Relaxed structures: Sc2Si2O7

The amount of Pd in Sc2Si2O7 was varied, by putting it in place of one Sc atom in cells of 55, 33 and 22 atoms. In each cell the atoms and the lattice relaxed.

Pd substituting for Sc in Sc2Si2O7 (C2/m), 10% Pd, spin-polarized, relaxed in HSE06:
{"group": "C2", "cell": {"a": 18.398, "b": 8.495, "c": 8.842, "beta": 114.03}, "sites": [["O", "2a", 0, 0.8739, 0], ["O", "4c", 0.008, 0.7394, 0.7466], ["O", "4c", 0.0126, 0.0543, 0.7694], ["O", "4c", 0.0225, 0.3995, 0.8709], ["O", "4c", 0.0779, 0.9029, 0.5406], ["O", "4c", 0.0881, 0.2384, 0.6367], ["O", "4c", 0.0887, 0.5544, 0.6427], ["O", "4c", 0.1027, 0.4044, 0.397], ["O", "4c", 0.1104, 0.5579, 0.15], ["O", "4c", 0.111, 0.2429, 0.1523], ["O", "4c", 0.1228, 0.9014, 0.2723], ["O", "4c", 0.1757, 0.3986, 0.9215], ["O", "4c", 0.1881, 0.745, 0.0417], ["O", "4c", 0.1911, 0.0595, 0.049], ["O", "4c", 0.205, 0.9102, 0.8042], ["O", "4c", 0.2088, 0.7459, 0.5558], ["O", "4c", 0.2111, 0.0609, 0.5527], ["O", "4c", 0.2226, 0.3984, 0.6708], ["Pd", "2b", 0, 0.0835, 0.5], ["Sc", "2b", 0, 0.7086, 0.5], ["Sc", "4c", 0.0992, 0.5894, 0.8969], ["Sc", "4c", 0.0999, 0.2091, 0.8994], ["Sc", "4c", 0.199, 0.7116, 0.2988], ["Sc", "4c", 0.2008, 0.0916, 0.3002], ["Si", "4c", 0.0262, 0.8947, 0.1958], ["Si", "4c", 0.0741, 0.4005, 0.1994], ["Si", "4c", 0.1254, 0.3981, 0.5921], ["Si", "4c", 0.1751, 0.9061, 0.6062], ["Si", "4c", 0.2274, 0.9021, 0.0002]]}

Pd substituting for Sc in Sc2Si2O7 (C2/m), 10% Pd, spin-polarized, relaxed in PBEsol:
{"group": "C2", "cell": {"a": 18.453, "b": 8.474, "c": 8.821, "beta": 114.1}, "sites": [["O", "2a", 0, 0.8729, 0], ["O", "4c", 0.0074, 0.7371, 0.7455], ["O", "4c", 0.0123, 0.0554, 0.7687], ["O", "4c", 0.0232, 0.3998, 0.8724], ["O", "4c", 0.0777, 0.901, 0.5399], ["O", "4c", 0.0888, 0.2371, 0.6396], ["O", "4c", 0.089, 0.5563, 0.6438], ["O", "4c", 0.1029, 0.4037, 0.3974], ["O", "4c", 0.1104, 0.5593, 0.1493], ["O", "4c", 0.1106, 0.2413, 0.151], ["O", "4c", 0.1238, 0.9015, 0.2739], ["O", "4c", 0.1746, 0.3986, 0.9184], ["O", "4c", 0.188, 0.744, 0.0421], ["O", "4c", 0.1914, 0.0616, 0.0495], ["O", "4c", 0.2065, 0.9112, 0.8049], ["O", "4c", 0.2088, 0.7445, 0.5546], ["O", "4c", 0.2107, 0.0629, 0.5512], ["O", "4c", 0.2236, 0.3989, 0.673], ["Pd", "2b", 0, 0.0833, 0.5], ["Sc", "2b", 0, 0.7077, 0.5], ["Sc", "4c", 0.099, 0.5902, 0.8967], ["Sc", "4c", 0.0999, 0.2087, 0.899], ["Sc", "4c", 0.1992, 0.711, 0.2987], ["Sc", "4c", 0.2007, 0.0925, 0.2999], ["Si", "4c", 0.0269, 0.8942, 0.1976], ["Si", "4c", 0.0737, 0.4004, 0.1982], ["Si", "4c", 0.126, 0.3981, 0.5944], ["Si", "4c", 0.1751, 0.9062, 0.6051], ["Si", "4c", 0.228, 0.9024, 0.002]]}

Pd substituting for Sc in Sc2Si2O7 (C2/m), 10% Pd, spin-polarized, relaxed in r2SCAN:
{"group": "C2", "cell": {"a": 18.41, "b": 8.486, "c": 8.855, "beta": 113.87}, "sites": [["O", "2a", 0, 0.8709, 0], ["O", "4c", 0.0074, 0.7383, 0.7457], ["O", "4c", 0.0127, 0.0537, 0.7707], ["O", "4c", 0.0225, 0.3998, 0.8704], ["O", "4c", 0.0782, 0.9014, 0.5407], ["O", "4c", 0.0891, 0.2386, 0.6393], ["O", "4c", 0.0893, 0.555, 0.6433], ["O", "4c", 0.1025, 0.4034, 0.3974], ["O", "4c", 0.1103, 0.5579, 0.1503], ["O", "4c", 0.1105, 0.2427, 0.152], ["O", "4c", 0.1229, 0.9014, 0.2715], ["O", "4c", 0.1757, 0.399, 0.9218], ["O", "4c", 0.1882, 0.7454, 0.0416], ["O", "4c", 0.1917, 0.0604, 0.0495], ["O", "4c", 0.2054, 0.9114, 0.8042], ["O", "4c", 0.2087, 0.7459, 0.5555], ["O", "4c", 0.2105, 0.0615, 0.5519], ["O", "4c", 0.2228, 0.3988, 0.6705], ["Pd", "2b", 0, 0.0841, 0.5], ["Sc", "2b", 0, 0.7077, 0.5], ["Sc", "4c", 0.0991, 0.5902, 0.897], ["Sc", "4c", 0.1, 0.2088, 0.8996], ["Sc", "4c", 0.1992, 0.7111, 0.2987], ["Sc", "4c", 0.2006, 0.0923, 0.3], ["Si", "4c", 0.0264, 0.8938, 0.1955], ["Si", "4c", 0.074, 0.4005, 0.2002], ["Si", "4c", 0.1258, 0.3983, 0.5925], ["Si", "4c", 0.1751, 0.9063, 0.6065], ["Si", "4c", 0.2276, 0.9027, 0.9998]]}

Pd substituting for Sc in Sc2Si2O7 (C2/m), 10% Pd, spin-polarized, relaxed in r2SCAN+rVV10:
{"group": "C2", "cell": {"a": 18.379, "b": 8.457, "c": 8.833, "beta": 113.78}, "sites": [["O", "2a", 0, 0.8707, 0], ["O", "4c", 0.0068, 0.7375, 0.7451], ["O", "4c", 0.0123, 0.054, 0.7698], ["O", "4c", 0.0227, 0.3998, 0.8702], ["O", "4c", 0.078, 0.9014, 0.5415], ["O", "4c", 0.0893, 0.2381, 0.6396], ["O", "4c", 0.0896, 0.5556, 0.6436], ["O", "4c", 0.1028, 0.4033, 0.3975], ["O", "4c", 0.11, 0.5584, 0.1497], ["O", "4c", 0.1101, 0.2421, 0.1513], ["O", "4c", 0.1232, 0.9015, 0.2716], ["O", "4c", 0.1753, 0.399, 0.9212], ["O", "4c", 0.1884, 0.7451, 0.0416], ["O", "4c", 0.192, 0.0611, 0.0495], ["O", "4c", 0.2061, 0.9117, 0.8042], ["O", "4c", 0.2083, 0.7453, 0.5548], ["O", "4c", 0.2101, 0.0623, 0.551], ["O", "4c", 0.223, 0.3988, 0.6709], ["Pd", "2b", 0, 0.0842, 0.5], ["Sc", "2b", 0, 0.7071, 0.5], ["Sc", "4c", 0.099, 0.5907, 0.8968], ["Sc", "4c", 0.0999, 0.2084, 0.8993], ["Sc", "4c", 0.1992, 0.7105, 0.2987], ["Sc", "4c", 0.2006, 0.0929, 0.2998], ["Si", "4c", 0.0268, 0.8937, 0.1958], ["Si", "4c", 0.0738, 0.4004, 0.1998], ["Si", "4c", 0.1261, 0.3983, 0.5929], ["Si", "4c", 0.1749, 0.9064, 0.6061], ["Si", "4c", 0.2279, 0.9028, 0]]}

Pd substituting for Sc in Sc2Si2O7 (C2/m), 16.7% Pd, spin-polarized, relaxed in HSE06:
{"group": "C2", "cell": {"a": 12.59, "b": 8.489, "c": 7.101, "beta": 93.57}, "sites": [["O", "2a", 0, 0.19, 0], ["O", "4c", 0.0062, 0.5039, 0.2752], ["O", "4c", 0.0068, 0.8201, 0.2747], ["O", "4c", 0.0531, 0.1681, 0.6658], ["O", "4c", 0.1072, 0.6645, 0.0033], ["O", "4c", 0.157, 0.0086, 0.3964], ["O", "4c", 0.1652, 0.3242, 0.3888], ["O", "4c", 0.1673, 0.6595, 0.6678], ["O", "4c", 0.1692, 0.0136, 0.94], ["O", "4c", 0.1782, 0.3283, 0.9366], ["O", "4c", 0.2257, 0.6665, 0.3298], ["Pd", "2b", 0, 0.35, 0.5], ["Sc", "2b", 0, 0.9752, 0.5], ["Sc", "4c", 0.1649, 0.8568, 0.1668], ["Sc", "4c", 0.1678, 0.4767, 0.1682], ["Si", "4c", 0.0619, 0.6623, 0.7826], ["Si", "4c", 0.1049, 0.175, 0.8834], ["Si", "4c", 0.2284, 0.1643, 0.4508]]}

Pd substituting for Sc in Sc2Si2O7 (C2/m), 16.7% Pd, spin-polarized, relaxed in PBEsol:
{"group": "C2", "cell": {"a": 12.573, "b": 8.475, "c": 7.107, "beta": 93.23}, "sites": [["O", "2a", 0, 0.1936, 0], ["O", "4c", 0.0071, 0.8219, 0.2739], ["O", "4c", 0.0075, 0.5027, 0.2727], ["O", "4c", 0.0541, 0.1663, 0.6645], ["O", "4c", 0.1067, 0.6648, 0.0058], ["O", "4c", 0.1567, 0.0066, 0.3975], ["O", "4c", 0.1652, 0.3253, 0.389], ["O", "4c", 0.1672, 0.6586, 0.6681], ["O", "4c", 0.1695, 0.0127, 0.9406], ["O", "4c", 0.1791, 0.3303, 0.9354], ["O", "4c", 0.2259, 0.6664, 0.3276], ["Pd", "2b", 0, 0.3501, 0.5], ["Sc", "2b", 0, 0.9744, 0.5], ["Sc", "4c", 0.1647, 0.8575, 0.1673], ["Sc", "4c", 0.168, 0.4763, 0.1677], ["Si", "4c", 0.0611, 0.6623, 0.7845], ["Si", "4c", 0.1056, 0.1756, 0.8826], ["Si", "4c", 0.228, 0.1638, 0.4524]]}

Pd substituting for Sc in Sc2Si2O7 (C2/m), 16.7% Pd, spin-polarized, relaxed in r2SCAN:
{"group": "C2", "cell": {"a": 12.596, "b": 8.487, "c": 7.122, "beta": 93.71}, "sites": [["O", "2a", 0, 0.1934, 0], ["O", "4c", 0.0065, 0.8205, 0.2741], ["O", "4c", 0.0072, 0.5041, 0.2719], ["O", "4c", 0.0534, 0.1668, 0.6665], ["O", "4c", 0.1077, 0.6653, 0.003], ["O", "4c", 0.1571, 0.0079, 0.3978], ["O", "4c", 0.1661, 0.3236, 0.3878], ["O", "4c", 0.1666, 0.6567, 0.6668], ["O", "4c", 0.1688, 0.0143, 0.9407], ["O", "4c", 0.1784, 0.3294, 0.9347], ["O", "4c", 0.2254, 0.6664, 0.3299], ["Pd", "2b", 0, 0.3508, 0.5], ["Sc", "2b", 0, 0.9746, 0.5], ["Sc", "4c", 0.1648, 0.8574, 0.1674], ["Sc", "4c", 0.1681, 0.4765, 0.1675], ["Si", "4c", 0.0621, 0.6623, 0.7831], ["Si", "4c", 0.1046, 0.1759, 0.8837], ["Si", "4c", 0.229, 0.1636, 0.4512]]}

Pd substituting for Sc in Sc2Si2O7 (C2/m), 16.7% Pd, spin-polarized, relaxed in r2SCAN+rVV10:
{"group": "C2", "cell": {"a": 12.56, "b": 8.46, "c": 7.115, "beta": 93.72}, "sites": [["O", "2a", 0, 0.1948, 0], ["O", "4c", 0.0064, 0.8209, 0.2734], ["O", "4c", 0.0073, 0.5035, 0.2714], ["O", "4c", 0.053, 0.1667, 0.6661], ["O", "4c", 0.1078, 0.6652, 0.0035], ["O", "4c", 0.1571, 0.0072, 0.3988], ["O", "4c", 0.1659, 0.324, 0.3887], ["O", "4c", 0.1668, 0.6566, 0.667], ["O", "4c", 0.1686, 0.0139, 0.9402], ["O", "4c", 0.1785, 0.3301, 0.9337], ["O", "4c", 0.2252, 0.6664, 0.3293], ["Pd", "2b", 0, 0.351, 0.5], ["Sc", "2b", 0, 0.974, 0.5], ["Sc", "4c", 0.1647, 0.8579, 0.1675], ["Sc", "4c", 0.1681, 0.476, 0.1674], ["Si", "4c", 0.0621, 0.6622, 0.7837], ["Si", "4c", 0.1046, 0.1762, 0.8831], ["Si", "4c", 0.229, 0.1635, 0.4518]]}

Pd substituting for Sc in Sc2Si2O7 (C2/m), 25% Pd, spin-polarized, relaxed in HSE06:
22
Lattice="-6.5281 0 0.0471 2.192 -4.234 4.5449 2.192 4.234 4.5449" pbc="T T T"
O -2.774 -0.012 1.266
Si -5.489 -0.001 1.911
O -0.484 -0.016 2.366
Si -2.039 -0.011 2.738
O -4.645 0.008 3.302
O 0.937 2.881 3.549
O 0.874 -2.913 3.589
O -2.368 -1.326 3.635
O -2.334 1.364 3.58
Sc 2.192 -1.609 4.545
Sc 2.192 1.623 4.545
Sc -1.072 -2.636 4.568
Pd -1.072 2.673 4.568
O -3.019 -2.913 5.547
O 0.224 -1.326 5.502
O 0.19 1.364 5.557
O -3.081 2.881 5.588
O 2.501 0.008 5.835
Si -0.105 -0.011 6.399
O -1.66 -0.016 6.771
Si 3.345 -0.001 7.226
O 0.63 -0.012 7.871

Pd substituting for Sc in Sc2Si2O7 (C2/m), 25% Pd, spin-polarized, relaxed in PBEsol:
22
Lattice="-6.5036 0 0.0311 2.1949 -4.2295 4.5663 2.1949 4.2295 4.5663" pbc="T T T"
O -2.764 0.002 1.264
Si -5.451 0.001 1.913
O -0.471 -0.024 2.407
Si -2.043 -0.013 2.751
O -4.591 0.01 3.306
O 0.878 -2.899 3.601
O -2.365 -1.343 3.648
O -2.341 1.374 3.591
O 0.939 2.867 3.557
Sc -1.057 -2.632 4.582
Sc 2.195 -1.615 4.566
Sc 2.195 1.626 4.566
Pd -1.057 2.672 4.582
O 0.251 -1.343 5.516
O -2.992 -2.899 5.563
O 0.227 1.374 5.573
O -3.052 2.867 5.606
O 2.477 0.01 5.858
Si -0.071 -0.013 6.412
O -1.643 -0.024 6.757
Si 3.338 0.001 7.251
O 0.65 0.002 7.899

Pd substituting for Sc in Sc2Si2O7 (C2/m), 25% Pd, spin-polarized, relaxed in r2SCAN:
22
Lattice="-6.5479 0 0.0352 2.2069 -4.2344 4.5518 2.2069 4.2344 4.5518" pbc="T T T"
O -2.777 -0.004 1.266
Si -5.506 0 1.909
O -0.481 -0.003 2.381
Si -2.042 -0.013 2.735
O -4.657 0.002 3.298
O 0.954 2.881 3.546
O 0.88 -2.912 3.587
O -2.372 -1.332 3.627
O -2.359 1.361 3.574
Sc -1.067 -2.634 4.569
Sc 2.207 -1.617 4.552
Sc 2.207 1.623 4.552
Pd -1.067 2.666 4.569
O 0.238 -1.332 5.511
O -3.014 -2.912 5.552
O 0.225 1.361 5.565
O -3.088 2.881 5.593
O 2.523 0.002 5.841
Si -0.092 -0.013 6.404
O -1.653 -0.003 6.758
Si 3.371 0 7.229
O 0.642 -0.004 7.873

Pd substituting for Sc in Sc2Si2O7 (C2/m), 25% Pd, spin-polarized, relaxed in r2SCAN+rVV10:
22
Lattice="-6.5354 0 0.0284 2.2074 -4.2211 4.5441 2.2074 4.2211 4.5441" pbc="T T T"
O -2.765 -0.003 1.255
Si -5.49 0 1.904
O -0.476 -0.006 2.385
Si -2.039 -0.013 2.726
O -4.638 0.003 3.288
O 0.95 2.868 3.536
O 0.879 -2.899 3.576
O -2.37 -1.333 3.614
O -2.354 1.362 3.562
Sc 2.207 -1.616 4.544
Sc 2.207 1.622 4.544
Sc -1.06 -2.621 4.558
Pd -1.06 2.656 4.558
O -3 -2.899 5.54
O 0.25 -1.333 5.502
O 0.234 1.362 5.555
O -3.071 2.868 5.581
O 2.517 0.003 5.829
Si -0.082 -0.013 6.391
O -1.645 -0.006 6.731
Si 3.369 0 7.213
O 0.644 -0.003 7.862
